Relaxed structures: BaNiO3

In BaNiO3, one Ni atom in 6 was replaced by Na or Hf. All runs used one cell of 30 atoms, in which the atoms and the lattice relaxed.

Na substituting for Ni in BaNiO3 (P63mc), 1 in 6, spin-polarized, relaxed in PBEsol:
{"group": "R-3", "cell": {"a": 9.634, "c": 14.892}, "sites": [["Ba", "18f", 0.0007, 0.3313, 0.9134], ["Na", "3a", 0, 0, 0], ["Ni", "3b", 0, 0, 0.5], ["Ni", "6c", 0, 0, 0.1737], ["Ni", "6c", 0, 0, 0.3385], ["O", "18f", 0.0003, 0.1599, 0.109], ["O", "18f", 0.0006, 0.8528, 0.2604], ["O", "18f", 0.0014, 0.1487, 0.4201]]}

Na substituting for Ni in BaNiO3 (P63mc), 1 in 6, spin-polarized, relaxed in r2SCAN (doubtful):
{"group": "R-3", "cell": {"a": 9.728, "c": 14.894}, "sites": [["Ba", "18f", 0.0002, 0.6695, 0.0851], ["Na", "3a", 0, 0, 0], ["Ni", "3b", 0, 0, 0.5], ["Ni", "6c", 0, 0, 0.1746], ["Ni", "6c", 0, 0, 0.3385], ["O", "18f", 0.0005, 0.8424, 0.8913], ["O", "18f", 0.0009, 0.8542, 0.2601], ["O", "18f", 0.002, 0.1478, 0.4199]]}

Hf substituting for Ni in BaNiO3 (P63mc), 1 in 6, relaxed in PBEsol:
{"group": "R-3", "cell": {"a": 9.784, "c": 14.641}, "sites": [["Ba", "18f", 0.0017, 0.3429, 0.9086], ["Hf", "3a", 0, 0, 0], ["Ni", "3b", 0, 0, 0.5], ["Ni", "6c", 0, 0, 0.1726], ["Ni", "6c", 0, 0, 0.3367], ["O", "18f", 0.001, 0.8536, 0.5815], ["O", "18f", 0.001, 0.1464, 0.7454], ["O", "18f", 0.001, 0.1574, 0.0948]]}

Hf substituting for Ni in BaNiO3 (P63mc), 1 in 6, relaxed in r2SCAN (doubtful):
{"group": "R-3", "cell": {"a": 9.892, "c": 14.655}, "sites": [["Ba", "18f", 0.0017, 0.3426, 0.9096], ["Hf", "3a", 0, 0, 0], ["Ni", "3b", 0, 0, 0.5], ["Ni", "6c", 0, 0, 0.1732], ["Ni", "6c", 0, 0, 0.3369], ["O", "18f", 0.0008, 0.8551, 0.5815], ["O", "18f", 0.0008, 0.1448, 0.7451], ["O", "18f", 0.001, 0.1555, 0.0949]]}

Hf substituting for Ni in BaNiO3 (P63mc), 1 in 6, relaxed in HSE06:
{"group": "R-3", "cell": {"a": 9.895, "c": 14.665}, "sites": [["Ba", "18f", 0.0023, 0.3441, 0.9084], ["Hf", "3a", 0, 0, 0], ["Ni", "3b", 0, 0, 0.5], ["Ni", "6c", 0, 0, 0.1739], ["Ni", "6c", 0, 0, 0.3372], ["O", "18f", 0.0006, 0.8567, 0.5813], ["O", "18f", 0.0008, 0.1431, 0.7447], ["O", "18f", 0.0012, 0.154, 0.0958]]}
